Crystal record: OsRuAl4 (Pmc21)

OsRuAl4 was derived from RuAl2 (Fddd) by relaxing it anew from a structure of space group Pnma, then making a 1 + 1 superlattice of Ru and Os (010) planes.

Method
Our DFT code relaxed the cell in r2SCAN, with our DFT code's soft PAW datasets, plane waves to 500 eV, Gaussian smearing of 0.1 eV. A copy was also relaxed with the hybrid HSE06 (our DFT code), PBEsol (our DFT code) and the machine-learned potential PET-MAD-S 1.6.

Computing times, on virtual CPUs of a shared AMD EPYC server
Method | k-points | One run
r2SCAN (our DFT code) | 7×6×4 | 82 s on 1 CPU
r2SCAN (VASP) | 7×6×4 | not given
PBEsol (our DFT code) | 7×6×4 | 42 s on 1 CPU
TASK (VASP) | 7×6×4 | not given
revTPSS (VASP) | 7×6×4 | not given
HSE06 (our DFT code) | 7×6×4 | 94 s on 4 CPUs
HSE12 (our DFT code) | 7×6×4 | 97 s on 4 CPUs
PET-MAD-S 1.6 | n/a | under 1 s on 1 CPU
One run is the wall time to compute the 12-atom cell from scratch, at fixed geometry with those k-points, plus any analysis of its bands, orbitals and charges, which differs between methods.

HSE06 tends to make a metal's bands too wide and its moments too large, so a GGA is often nearer to measurement. The density of states is a broadened average over interpolated bands, and can be 20% or more from the value at the Fermi level itself.

Structure
The crystal is orthorhombic, Pmc21 (No. 26), with a = 4.155 Å, b = 7.958 Å, c = 5.044 Å. Its sites are Al 2b (1/2, 0.048, 0.382), 2a (0, 0.547, 0.119), 2b (1/2, 0.703, 0.349), 2a (0, 0.202, 0.151); Os 2b (1/2, 0.374, 0.349); Ru 2a (0, 0.126, 0.650).

Properties
Formation energy (eV/atom): r2SCAN gives −0.588, HSE06 gives −0.659, PBEsol gives −0.507, PET-MAD-S 1.6 gives −0.631
Volume per atom (Å³): r2SCAN gives 13.90, HSE06 gives 13.81, PBEsol gives 13.87, PET-MAD-S 1.6 gives 13.93
Bulk modulus (GPa): PBEsol gives 182, PET-MAD-S 1.6 gives 167
Density of states within 0.4 eV of E_F (states/eV per atom): r2SCAN gives 0.36, HSE06 gives 0.30, PBEsol gives 0.39
Shear modulus (GPa): PBEsol gives 87, PET-MAD-S 1.6 gives 103
Debye temperature from elasticity (K): PBEsol gives 456, PET-MAD-S 1.6 gives 494

It has no band gap in r2SCAN, and the states at the Fermi level are mainly Ru d and Os d. It has none in HSE06 or HSE12 either.

Stability
At 0 K, PBEsol finds no imaginary vibration at the zone centre.